Relaxed structures: Pt3Cu2

In Pt3Cu2 at 8 GPa, every Pt atom was replaced by Ni or Pd. Each began in the structure of Pt3Cu2, and the atoms and the lattice relaxed at 8 GPa within its symmetry.

Pt3Cu2 (R-3m), at 8 GPa, relaxed in r2SCAN+rVV10:
{"group": "R-3m", "cell": {"a": 2.683, "c": 32.2}, "sites": [["Cu", "6c", 0, 0, 0.3984], ["Pt", "3a", 0, 0, 0], ["Pt", "6c", 0, 0, 0.2038]]}

Pt3Cu2 (R-3m), at 8 GPa, relaxed in HISS:
{"group": "R-3m", "cell": {"a": 2.671, "c": 32.697}, "sites": [["Cu", "6c", 0, 0, 0.3986], ["Pt", "3a", 0, 0, 0], ["Pt", "6c", 0, 0, 0.2035]]}

Ni3Cu2 (R-3m), at 8 GPa, spin-polarized, relaxed in r2SCAN:
{"group": "R-3m", "cell": {"a": 2.446, "c": 30.169}, "sites": [["Cu", "6c", 0, 0, 0.4001], ["Ni", "3a", 0, 0, 0], ["Ni", "6c", 0, 0, 0.1992]]}

Ni3Cu2 (R-3m), at 8 GPa, spin-polarized, relaxed in PBEsol:
{"group": "R-3m", "cell": {"a": 2.44, "c": 30.038}, "sites": [["Cu", "6c", 0, 0, 0.4002], ["Ni", "3a", 0, 0, 0], ["Ni", "6c", 0, 0, 0.1992]]}

Ni3Cu2 (R-3m), at 8 GPa, spin-polarized, relaxed in r2SCAN+rVV10:
{"group": "R-3m", "cell": {"a": 2.438, "c": 30.064}, "sites": [["Cu", "6c", 0, 0, 0.4001], ["Ni", "3a", 0, 0, 0], ["Ni", "6c", 0, 0, 0.1992]]}

Ni3Cu2 (R-3m), at 8 GPa, spin-polarized, relaxed in HISS (doubtful):
{"group": "R-3m", "cell": {"a": 2.484, "c": 31.315}, "sites": [["Cu", "6c", 0, 0, 0.3996], ["Ni", "3a", 0, 0, 0], ["Ni", "6c", 0, 0, 0.2009]]}

Pd3Cu2 (R-3m), at 8 GPa, relaxed in r2SCAN:
{"group": "R-3m", "cell": {"a": 2.676, "c": 31.784}, "sites": [["Cu", "6c", 0, 0, 0.3987], ["Pd", "3a", 0, 0, 0], ["Pd", "6c", 0, 0, 0.203]]}

Pd3Cu2 (R-3m), at 8 GPa, relaxed in PBEsol:
{"group": "R-3m", "cell": {"a": 2.657, "c": 31.67}, "sites": [["Cu", "6c", 0, 0, 0.3988], ["Pd", "3a", 0, 0, 0], ["Pd", "6c", 0, 0, 0.2027]]}

Pd3Cu2 (R-3m), at 8 GPa, relaxed in r2SCAN+rVV10:
{"group": "R-3m", "cell": {"a": 2.665, "c": 31.668}, "sites": [["Cu", "6c", 0, 0, 0.3987], ["Pd", "3a", 0, 0, 0], ["Pd", "6c", 0, 0, 0.203]]}

Pd3Cu2 (R-3m), at 8 GPa, relaxed in HSE06:
{"group": "R-3m", "cell": {"a": 2.681, "c": 31.976}, "sites": [["Cu", "6c", 0, 0, 0.3988], ["Pd", "3a", 0, 0, 0], ["Pd", "6c", 0, 0, 0.2029]]}

Pd3Cu2 (R-3m), at 8 GPa, relaxed in HISS:
{"group": "R-3m", "cell": {"a": 2.682, "c": 31.943}, "sites": [["Cu", "6c", 0, 0, 0.3988], ["Pd", "3a", 0, 0, 0], ["Pd", "6c", 0, 0, 0.2029]]}
